Relaxed structures: Ga3Al2P5

One point defect at a time was put into Ga3Al2P5: Al vacancy (site 2 of 2); Al-on-Ga antisite (site 1 of 3); P-on-Ga antisite (site 2 of 3). The perfect cell has 30 atoms. Its lattice was held, and the atoms relaxed.

A neutral Al vacancy (site 2 of 2) in Ga3Al2P5 (Cm), 30-atom cell, relaxed in PBEsol (VASP):
29
Lattice="0 6.6763 0 5.7819 3.3382 0 -1.9273 -1.1127 -15.7301" pbc="T T T"
Ga -1.917 -1.057 -15.66
Ga -0.03 2.208 -15.672
Ga 1.981 5.545 -15.66
P 1.936 1.12 -14.942
P 0.011 4.455 -14.942
P 3.872 4.461 -14.763
Al 1.921 1.116 -12.561
Al 0 4.443 -12.561
P -0.169 0.089 -11.891
P 2.086 3.43 -11.874
P 3.847 6.486 -11.891
Al -0.032 0.008 -9.518
Al 1.935 3.342 -9.511
Al 3.845 6.644 -9.518
P -0.002 2.224 -8.67
P 1.906 5.565 -8.679
P 3.845 8.883 -8.679
Ga 0.003 2.227 -6.297
Ga 1.92 5.567 -6.307
Ga 3.854 8.893 -6.307
P 3.849 4.448 -5.509
P -0.002 4.454 -5.494
P 1.929 7.786 -5.494
Ga 0.004 4.456 -3.117
Ga 3.859 4.453 -3.127
Ga 1.934 7.79 -3.117
P 0.003 0.016 -2.328
P 1.924 3.336 -2.333
P 3.87 6.671 -2.328

A neutral Al-on-Ga antisite (site 1 of 3) in Ga3Al2P5 (Cm), 30-atom cell, relaxed in PBEsol (VASP):
30
Lattice="0 6.6763 0 5.7819 3.3382 0 -1.9273 -1.1127 -15.7301" pbc="T T T"
P 1.923 1.11 -14.955
P 0.004 4.449 -14.955
P 3.854 4.455 -14.955
Al 1.926 1.112 -12.59
Al 0.002 4.45 -12.591
Al 3.855 4.453 -12.591
P 0 0 -11.797
P 1.928 3.338 -11.797
P 3.855 6.677 -11.797
Al 0 0 -9.429
Al 1.927 3.338 -9.429
Al 3.855 6.677 -9.429
P 0 2.225 -8.64
P 3.855 2.225 -8.639
P 1.927 5.564 -8.64
Ga 0 2.225 -6.281
Ga 3.855 2.226 -6.281
Ga 1.927 5.564 -6.281
P 1.928 1.113 -5.5
P 0 4.45 -5.5
P 3.853 4.452 -5.5
Ga 1.928 1.113 -3.147
Ga 0 4.449 -3.147
Ga 3.853 4.452 -3.147
P 0 0 -2.372
P 1.927 3.338 -2.365
P 3.855 6.676 -2.365
Al 0 0 -0.012
Ga 1.927 3.338 -0.011
Ga 3.854 6.676 -0.011

A neutral P-on-Ga antisite (site 2 of 3) in Ga3Al2P5 (Cm), 30-atom cell, spin-polarized, relaxed in PBEsol (VASP):
30
Lattice="0 6.6763 0 5.7819 3.3382 0 -1.9273 -1.1127 -15.7301" pbc="T T T"
Ga -0.047 2.198 -15.708
P -0.038 4.44 -14.973
P 1.899 7.762 -14.973
P 3.814 4.427 -14.931
Al 3.839 4.442 -12.57
Al -0.011 4.45 -12.6
Al 1.921 7.78 -12.6
P 1.913 3.33 -11.8
P -0.003 6.672 -11.796
P 3.849 6.676 -11.796
Al 1.943 3.347 -9.434
Al 0.019 6.679 -9.426
Al 3.866 6.691 -9.426
P 0.018 2.236 -8.657
P 3.869 2.243 -8.625
P 1.95 5.568 -8.625
Ga 0.067 2.264 -6.307
Ga 1.976 5.594 -6.265
Ga 3.905 8.929 -6.265
P 1.972 1.144 -5.5
P 0.049 4.474 -5.5
P 3.937 4.499 -5.496
Ga 1.909 1.109 -3.157
Ga -0.013 4.437 -3.157
P 3.835 4.44 -3.143
P -0.009 -0.002 -2.397
P 3.848 6.67 -2.397
P 1.827 3.28 -2.305
Ga 5.739 3.334 -0.027
Ga 3.83 6.642 -0.027
